Relaxed structures: ZnS

In ZnS, every S atom was replaced by O, Se or Te. Each began in the structure of ZnS, and the atoms and the lattice relaxed within its symmetry.

ZnTe (P63mc), relaxed in PBEsol+D3(BJ) (SIESTA):
{"group": "P6_3mc", "cell": {"a": 4.246, "c": 6.917}, "sites": [["Te", "2b", "1/3", "2/3", 0.3757], ["Zn", "2b", "1/3", "2/3", 0.9993]]}
